Relaxed structures: TaVRe

A uniaxial stress strained TaVRe along [001]. Positive strain is tensile. The atoms and the rest of the lattice relaxed, so that the only stress is the imposed one.

TaVRe (Imma), -1% uniaxial strain along [001], relaxed in PBEsol (VASP):
{"group": "Imma", "cell": {"a": 5.051, "b": 5.164, "c": 7.042}, "sites": [["Re", "4b", 0, 0, 0.5], ["Ta", "4e", 0, 0.25, 0.8722], ["V", "4c", 0.25, 0.25, 0.25]]}

TaVRe (Imma), +1% uniaxial strain along [001], relaxed in PBEsol (VASP):
{"group": "Imma", "cell": {"a": 5.008, "b": 5.128, "c": 7.184}, "sites": [["Re", "4b", 0, 0, 0.5], ["Ta", "4e", 0, 0.25, 0.1273], ["V", "4d", 0.25, 0.25, 0.75]]}

TaVRe (Imma), +2% uniaxial strain along [001], relaxed in PBEsol (VASP):
{"group": "Imma", "cell": {"a": 4.987, "b": 5.112, "c": 7.255}, "sites": [["Re", "4b", 0, 0, 0.5], ["Ta", "4e", 0, 0.25, 0.127], ["V", "4d", 0.25, 0.25, 0.75]]}

TaVRe (Imma), +2% uniaxial strain along [001], other dimensions held, relaxed in PBEsol (VASP):
{"group": "Imma", "cell": {"a": 5.029, "b": 5.146, "c": 7.255}, "sites": [["Re", "4b", 0, 0, 0.5], ["Ta", "4e", 0, 0.25, 0.1273], ["V", "4d", 0.25, 0.25, 0.75]]}
